Relaxed structures: HfCuSn

In HfCuSn, one Hf atom in 12 was replaced by Ti or Zr. All runs used one cell of 36 atoms, in which the atoms and the lattice relaxed.

HfCuSn (P63mc), relaxed in HSE06:
{"group": "P6_3mc", "cell": {"a": 4.467, "c": 6.409}, "sites": [["Cu", "2b", "1/3", "2/3", 0.3091], ["Hf", "2a", 0, 0, 0.0053], ["Sn", "2b", "1/3", "2/3", 0.7486]]}

Ti substituting for Hf in HfCuSn (P63mc), 1 in 12, relaxed in r2SCAN:
{"group": "P31m", "cell": {"a": 7.687, "c": 12.831}, "sites": [["Cu", "3c", 0, 0.3333, 0.6591], ["Cu", "3c", 0, 0.3378, 0.1581], ["Cu", "3c", 0, 0.6658, 0.9075], ["Cu", "3c", 0, 0.6668, 0.4084], ["Hf", "1a", 0, 0, 0.2491], ["Hf", "1a", 0, 0, 0.5005], ["Hf", "1a", 0, 0, 0.7527], ["Hf", "2b", "1/3", "2/3", 0.0012], ["Hf", "2b", "1/3", "2/3", 0.2495], ["Hf", "2b", "1/3", "2/3", 0.5007], ["Hf", "2b", "1/3", "2/3", 0.7519], ["Sn", "3c", 0, 0.3306, 0.8748], ["Sn", "3c", 0, 0.3333, 0.3725], ["Sn", "3c", 0, 0.6668, 0.6234], ["Sn", "3c", 0, 0.6727, 0.12], ["Ti", "1a", 0, 0, 0.9979]]}

Ti substituting for Hf in HfCuSn (P63mc), 1 in 12, relaxed in PBEsol:
{"group": "P31m", "cell": {"a": 7.648, "c": 12.668}, "sites": [["Cu", "3c", 0, 0.3332, 0.594], ["Cu", "3c", 0, 0.3346, 0.0951], ["Cu", "3c", 0, 0.6622, 0.8445], ["Cu", "3c", 0, 0.6667, 0.343], ["Hf", "1a", 0, 0, 0.246], ["Hf", "1a", 0, 0, 0.4981], ["Hf", "1a", 0, 0, 0.7494], ["Hf", "2b", "1/3", "2/3", 0.2467], ["Hf", "2b", "1/3", "2/3", 0.4979], ["Hf", "2b", "1/3", "2/3", 0.7492], ["Hf", "2b", "1/3", "2/3", 0.9974], ["Sn", "3c", 0, 0.3271, 0.8792], ["Sn", "3c", 0, 0.3333, 0.3757], ["Sn", "3c", 0, 0.6667, 0.6267], ["Sn", "3c", 0, 0.6698, 0.1239], ["Ti", "1a", 0, 0, 0.0001]]}

Ti substituting for Hf in HfCuSn (P63mc), 1 in 12, relaxed in HSE06:
{"group": "P31m", "cell": {"a": 7.724, "c": 12.774}, "sites": [["Cu", "3c", 0, 0.3332, 0.6555], ["Cu", "3c", 0, 0.3374, 0.1539], ["Cu", "3c", 0, 0.6663, 0.9043], ["Cu", "3c", 0, 0.6667, 0.4045], ["Hf", "1a", 0, 0, 0.2502], ["Hf", "1a", 0, 0, 0.5026], ["Hf", "1a", 0, 0, 0.7557], ["Hf", "2b", "1/3", "2/3", 0.0032], ["Hf", "2b", "1/3", "2/3", 0.2518], ["Hf", "2b", "1/3", "2/3", 0.5027], ["Hf", "2b", "1/3", "2/3", 0.7539], ["Sn", "3c", 0, 0.331, 0.8765], ["Sn", "3c", 0, 0.333, 0.3739], ["Sn", "3c", 0, 0.6668, 0.625], ["Sn", "3c", 0, 0.6721, 0.1216], ["Ti", "1a", 0, 0, 0.0006]]}

Zr substituting for Hf in HfCuSn (P63mc), 1 in 12, relaxed in r2SCAN:
{"group": "P31m", "cell": {"a": 7.701, "c": 12.888}, "sites": [["Cu", "3c", 0, 0.3325, 0.1594], ["Cu", "3c", 0, 0.3333, 0.6581], ["Cu", "3c", 0, 0.6634, 0.9072], ["Cu", "3c", 0, 0.6667, 0.4086], ["Hf", "1a", 0, 0, 0.2512], ["Hf", "1a", 0, 0, 0.5006], ["Hf", "1a", 0, 0, 0.7493], ["Hf", "2b", "1/3", "2/3", 0.0001], ["Hf", "2b", "1/3", "2/3", 0.2509], ["Hf", "2b", "1/3", "2/3", 0.5004], ["Hf", "2b", "1/3", "2/3", 0.7504], ["Sn", "3c", 0, 0.3318, 0.8721], ["Sn", "3c", 0, 0.3334, 0.3729], ["Sn", "3c", 0, 0.6653, 0.1231], ["Sn", "3c", 0, 0.6664, 0.6226], ["Zr", "1a", 0, 0, 0.0014]]}

Zr substituting for Hf in HfCuSn (P63mc), 1 in 12, relaxed in PBEsol:
{"group": "P31m", "cell": {"a": 7.66, "c": 12.726}, "sites": [["Cu", "3c", 0, 0.3333, 0.5938], ["Cu", "3c", 0, 0.3364, 0.0952], ["Cu", "3c", 0, 0.6668, 0.3443], ["Cu", "3c", 0, 0.6672, 0.8431], ["Hf", "1a", 0, 0, 0.2492], ["Hf", "1a", 0, 0, 0.498], ["Hf", "1a", 0, 0, 0.7474], ["Hf", "2b", "1/3", "2/3", 0.2481], ["Hf", "2b", "1/3", "2/3", 0.4981], ["Hf", "2b", "1/3", "2/3", 0.7477], ["Hf", "2b", "1/3", "2/3", 0.9984], ["Sn", "3c", 0, 0.3336, 0.3764], ["Sn", "3c", 0, 0.3343, 0.8761], ["Sn", "3c", 0, 0.6666, 0.6262], ["Sn", "3c", 0, 0.6683, 0.1268], ["Zr", "1a", 0, 0, 0.9973]]}

Zr substituting for Hf in HfCuSn (P63mc), 1 in 12, relaxed in HSE06:
{"group": "P31m", "cell": {"a": 7.736, "c": 12.836}, "sites": [["Cu", "3c", 0, 0.3329, 0.1554], ["Cu", "3c", 0, 0.3333, 0.6544], ["Cu", "3c", 0, 0.6643, 0.9035], ["Cu", "3c", 0, 0.6667, 0.4049], ["Hf", "1a", 0, 0, 0.2531], ["Hf", "1a", 0, 0, 0.5027], ["Hf", "1a", 0, 0, 0.7518], ["Hf", "2b", "1/3", "2/3", 0.0024], ["Hf", "2b", "1/3", "2/3", 0.253], ["Hf", "2b", "1/3", "2/3", 0.5026], ["Hf", "2b", "1/3", "2/3", 0.7525], ["Sn", "3c", 0, 0.3321, 0.8739], ["Sn", "3c", 0, 0.3333, 0.3745], ["Sn", "3c", 0, 0.6659, 0.1246], ["Sn", "3c", 0, 0.6665, 0.6243], ["Zr", "1a", 0, 0, 0.0032]]}
